Tetragonal LuFe2Pb2 from first principles

This crystal was modelled from SmFe2Pb2 (I4/mmm; itself made from SmRu2Ge2 by substitution) by replacing Sm by Lu.

Method
Structure relaxed by PBEsol in the program VASP. Relaxed separately: the machine-learned potential SevenNet-0.

Computing times, on virtual CPUs of a shared server
Method | k-points | One run
PBEsol (VASP) | 9×9×9 | 92 s on 8 CPUs
MS2 (VASP) | 9×9×9 | 10 min on 4 CPUs
SevenNet-0 | n/a | under 1 s on 1 CPU
One run is the wall time to compute the 5-atom cell from scratch, at fixed geometry with those k-points, plus any analysis of its bands, orbitals and charges, which differs between methods.

The cell's proportions changed by 59% as it relaxed. A machine-learned potential finds that this structure, once disturbed, distorts and gains at least 19 meV per atom. The density of states is a broadened average over interpolated bands, and can be 20% or more from the value at the Fermi level itself. Bulk LuFe2Pb2 was computed with parallel spins. At its relaxed geometry under PBEsol, one antiparallel start ends about 435 meV per magnetic atom higher, and no other order was tried.

Properties
Property | PBEsol | SevenNet-0
Formation energy (eV/atom) | 0.186 | 0.096
Spin moment per atom (μB) | 0.97 | n/a
Volume per atom (Å³) | 20.36 | 21.21
Bulk modulus (GPa) | n/a | 70
Density of states at E_F (states/eV per atom) | 0.70 | n/a

It has no band gap in PBEsol.

Stability
At 0 K, SevenNet-0 finds it unstable, with imaginary vibration in a supercell of 80 atoms (down to 58i cm⁻¹). In PBEsol it is unstable against its elements.

Structure
The crystal is tetragonal (I4/mmm). Its primitive cell in POSCAR format:
LuFe2Pb2
1.0
-3.4462 0 0
0 3.4462 0
1.7231 -1.7231 -8.5729
Fe Lu Pb
2 1 2
Direct
0.25 0.75 0.5
0.75 0.25 0.5
0 0 0
0.3769 0.3769 0.7538
0.6231 0.6231 0.2462